Relaxed structures: W2MoSe4Te2

In W2MoSe4Te2, every Mo atom was replaced by Ti, V, Nb or Ta. Each began in the structure of W2MoSe4Te2, and the atoms and the lattice relaxed within its symmetry.

W2MoSe4Te2 (P3m1), unstable to distortion according to a learned potential, relaxed in r2SCAN+D3(BJ) (VASP):
{"group": "P3m1", "cell": {"a": 3.37, "c": 20.791}, "sites": [["Mo", "1a", 0, 0, 0.6428], ["Se", "1a", 0, 0, 0.2344], ["Se", "1a", 0, 0, 0.3923], ["Se", "1b", "1/3", "2/3", 0.0806], ["Se", "1b", "1/3", "2/3", 0.9228], ["Te", "1b", "1/3", "2/3", 0.5533], ["Te", "1b", "1/3", "2/3", 0.7323], ["W", "1a", 0, 0, 0.0017], ["W", "1b", "1/3", "2/3", 0.3133]]}

W2VSe4Te2 (P3m1), spin-polarized, unstable to distortion according to a learned potential, relaxed in r2SCAN+D3(BJ) (VASP):
{"group": "P3m1", "cell": {"a": 3.378, "c": 20.651}, "sites": [["Se", "1a", 0, 0, 0.2348], ["Se", "1a", 0, 0, 0.3935], ["Se", "1b", "1/3", "2/3", 0.08], ["Se", "1b", "1/3", "2/3", 0.9213], ["Te", "1b", "1/3", "2/3", 0.5558], ["Te", "1b", "1/3", "2/3", 0.7303], ["V", "1a", 0, 0, 0.6429], ["W", "1a", 0, 0, 0.0007], ["W", "1b", "1/3", "2/3", 0.3142]]}

W2VSe4Te2 (P3m1), spin-polarized, unstable to distortion according to a learned potential, relaxed in rev-vdW-DF2 (VASP):
{"group": "P3m1", "cell": {"a": 3.366, "c": 20.722}, "sites": [["Se", "1a", 0, 0, 0.2339], ["Se", "1a", 0, 0, 0.3945], ["Se", "1b", "1/3", "2/3", 0.0812], ["Se", "1b", "1/3", "2/3", 0.9206], ["Te", "1b", "1/3", "2/3", 0.5544], ["Te", "1b", "1/3", "2/3", 0.7311], ["V", "1a", 0, 0, 0.6427], ["W", "1a", 0, 0, 0.0009], ["W", "1b", "1/3", "2/3", 0.3142]]}
